Relaxed structures: V3W3Mo

In V3W3Mo, one Mo atom in 4 was replaced by Ti, Fe or Re. All runs used one cell of 28 atoms, in which the atoms and the lattice relaxed.

Ti substituting for Mo in V3W3Mo (P-1), 1 in 4, relaxed in r2SCAN:
28
Lattice="-2.8126 1.5761 -6.1207 3.7361 6.563 0.0031 3.7174 -5.0084 -6.1164" pbc="T T T"
V 3.029 3.329 -10.283
W 3.014 -1.008 -9.835
W 1.622 1.24 -9.377
W 1.608 -3.107 -8.972
W 0.201 -0.843 -8.535
V 3.937 1.377 -8.079
Mo 2.547 3.572 -7.626
V 2.569 -0.726 -7.225
V 1.157 5.845 -7.187
V 6.291 1.498 -6.769
V 1.168 1.487 -6.744
W -0.243 3.707 -6.326
W 4.895 3.721 -6.316
W -0.263 -0.564 -5.918
W 4.864 -0.573 -5.902
V -1.647 1.628 -5.468
V 3.512 1.642 -5.485
V 3.486 -2.757 -5.052
V 2.081 3.847 -5.041
Ti 2.095 -0.435 -4.607
Mo 0.698 6.13 -4.606
V 0.694 1.792 -4.15
W 4.421 3.976 -3.707
W 3.048 6.23 -3.27
W 3.024 1.878 -2.857
W 1.625 4.139 -2.394
V 1.596 -0.194 -1.919
Mo 0.226 2.006 -1.512

Ti substituting for Mo in V3W3Mo (P-1), 1 in 4, relaxed in PBEsol:
28
Lattice="-2.7877 1.5654 -6.0746 3.713 6.5342 0.0025 3.6946 -4.986 -6.078" pbc="T T T"
V 3.012 3.313 -10.215
W 3 -1.008 -9.767
W 1.622 1.233 -9.309
W 1.597 -3.099 -8.915
W 0.209 -0.844 -8.473
V 3.918 1.365 -8.02
Mo 2.535 3.555 -7.575
V 2.555 -0.725 -7.171
V 1.159 5.818 -7.135
V 1.166 1.482 -6.7
V 6.256 1.487 -6.72
W -0.231 3.689 -6.281
W 4.869 3.697 -6.276
W -0.256 -0.565 -5.873
W 4.837 -0.572 -5.865
V -1.634 1.623 -5.432
V 3.484 1.633 -5.448
V 3.465 -2.74 -5.017
V 2.073 3.83 -5.005
Ti 2.086 -0.438 -4.573
Mo 0.701 6.1 -4.57
V 0.69 1.779 -4.126
W 4.397 3.961 -3.683
W 3.034 6.205 -3.241
W 3.003 1.872 -2.842
W 1.619 4.122 -2.379
V 1.595 -0.194 -1.907
Mo 0.225 1.998 -1.503

Fe substituting for Mo in V3W3Mo (P-1), 1 in 4, relaxed in r2SCAN:
28
Lattice="-2.8033 1.57 -6.096 3.7113 6.526 0.0058 3.701 -4.9874 -6.0894" pbc="T T T"
V 2.994 3.314 -10.235
W 2.992 -0.999 -9.793
W 1.581 1.227 -9.351
W 1.603 -3.083 -8.936
W 0.196 -0.841 -8.492
V 3.914 1.359 -8.026
Mo 3.919 -2.99 -7.595
Mo 2.523 3.554 -7.597
V 1.143 5.817 -7.167
V 2.532 -0.7 -7.136
V 1.158 1.483 -6.732
V 6.251 1.487 -6.732
W -0.255 3.678 -6.301
W 4.868 3.694 -6.286
W -0.216 -0.558 -5.874
W 4.833 -0.578 -5.873
V -1.638 1.615 -5.445
V 3.445 1.591 -5.428
V 3.45 -2.691 -5.014
V 2.072 3.823 -5.021
Fe 2.087 -0.441 -4.581
Mo 0.691 6.097 -4.587
V 0.715 1.729 -4.157
W 4.408 3.976 -3.708
W 3.034 6.198 -3.249
W 2.993 1.859 -2.854
W 1.614 4.113 -2.387
V 1.618 -0.213 -1.956

Fe substituting for Mo in V3W3Mo (P-1), 1 in 4, relaxed in PBEsol:
28
Lattice="-2.7813 1.5622 -6.0573 3.6887 6.495 0.0031 3.6816 -4.9629 -6.0552" pbc="T T T"
V 2.979 3.299 -10.18
W 2.979 -0.995 -9.735
W 1.583 1.223 -9.292
W 1.594 -3.07 -8.887
W 0.202 -0.836 -8.441
V 3.899 1.352 -7.977
Mo 3.898 -2.975 -7.552
Mo 2.512 3.537 -7.554
V 2.521 -0.697 -7.098
V 1.142 5.79 -7.126
V 1.158 1.473 -6.688
V 6.219 1.478 -6.694
W -0.245 3.66 -6.263
W 4.845 3.675 -6.253
W -0.213 -0.555 -5.838
W 4.804 -0.574 -5.84
V -1.626 1.609 -5.414
V 3.428 1.59 -5.403
V 3.433 -2.679 -4.986
V 2.064 3.804 -4.992
Fe 2.078 -0.439 -4.553
Mo 0.692 6.068 -4.559
V 0.708 1.725 -4.135
W 4.383 3.956 -3.687
W 3.021 6.171 -3.229
W 2.971 1.848 -2.842
W 1.607 4.094 -2.375
V 1.612 -0.212 -1.938

Re substituting for Mo in V3W3Mo (P-1), 1 in 4, relaxed in r2SCAN:
28
Lattice="-2.8211 1.5737 -6.114 3.7383 6.548 0.0059 3.7062 -4.992 -6.0972" pbc="T T T"
V 3.013 3.327 -10.257
W 3 -0.997 -9.813
W 1.599 1.237 -9.362
W 1.598 -3.088 -8.951
W 0.194 -0.85 -8.506
V 3.926 1.37 -8.047
Mo 3.927 -2.987 -7.607
Mo 2.533 3.57 -7.614
V 2.545 -0.707 -7.167
V 1.15 5.842 -7.182
V 1.152 1.502 -6.75
V 6.277 1.501 -6.744
W -0.254 3.697 -6.318
W 4.884 3.699 -6.305
W -0.25 -0.56 -5.899
W 4.868 -0.57 -5.886
V -1.656 1.628 -5.461
V 3.472 1.618 -5.446
V 3.467 -2.706 -5.024
V 2.076 3.843 -5.033
Re 2.091 -0.44 -4.591
Mo 0.696 6.118 -4.598
V 0.707 1.754 -4.159
W 4.426 3.983 -3.705
W 3.034 6.222 -3.255
W 3.016 1.883 -2.846
W 1.624 4.129 -2.393
V 1.613 -0.201 -1.952

Re substituting for Mo in V3W3Mo (P-1), 1 in 4, relaxed in PBEsol:
28
Lattice="-2.7975 1.5667 -6.0752 3.7116 6.5182 0.0036 3.6866 -4.971 -6.0639" pbc="T T T"
V 2.994 3.312 -10.201
W 2.986 -0.995 -9.756
W 1.602 1.233 -9.303
W 1.589 -3.078 -8.903
W 0.2 -0.846 -8.456
V 3.911 1.362 -7.997
Mo 3.905 -2.975 -7.566
Mo 2.52 3.553 -7.57
V 2.533 -0.705 -7.128
V 1.145 5.815 -7.141
V 1.152 1.492 -6.707
V 6.242 1.49 -6.706
W -0.245 3.68 -6.28
W 4.858 3.681 -6.271
W -0.248 -0.558 -5.864
W 4.837 -0.569 -5.854
V -1.643 1.623 -5.43
V 3.451 1.613 -5.42
V 3.449 -2.696 -4.996
V 2.066 3.825 -5.003
Re 2.082 -0.439 -4.564
Mo 0.695 6.089 -4.57
V 0.699 1.749 -4.139
W 4.396 3.962 -3.685
W 3.02 6.195 -3.234
W 2.992 1.871 -2.835
W 1.615 4.111 -2.381
V 1.608 -0.201 -1.937
